Trigonal Al2SeTe2 from first principles

Al2SeTe2 was derived from Ga2SeTe2 (R-3m; itself made from Sb2SeTe2 by substitution) by replacing Ga by Al.

PBE+D3(BJ): plane-wave DFT (VASP), gave the structure
r2SCAN+rVV10: meta-GGA DFT (VASP), at the PBE+D3(BJ) geometry

Computing times, on virtual CPUs of a shared server
Method | k-points | One run
PBE+D3(BJ) (VASP) | 11×11×11 | 2.2 min on 1 CPU
r2SCAN+rVV10 (VASP) | 11×11×11 | 12 min on 1 CPU
One run is the wall time to compute the 5-atom cell from scratch, at fixed geometry with those k-points, plus any analysis of its bands, orbitals and charges, which differs between methods.

A machine-learned potential finds that this structure, once disturbed, distorts and gains at least 32 meV per atom. The density of states is a broadened average over interpolated bands, and can be 20% or more from the value at the Fermi level itself.

Trigonal, R-3m (No. 166, hexagonal axes), with a = 3.849 Å, c = 28.786 Å
Al 6c (0, 0, 0.1079)
Se 3b (0, 0, 1/2)
Te 6c (0, 0, 0.2766)

Method | Formation energy (eV/atom) | Volume per atom (Å³) | Density of states at E_F (states/eV per atom)
PBE+D3(BJ) | −0.427 | 24.62 | 0.28
r2SCAN+rVV10 | n/a | n/a | 0.22

It has no band gap in PBE+D3(BJ), and the states at the Fermi level are mainly Te p.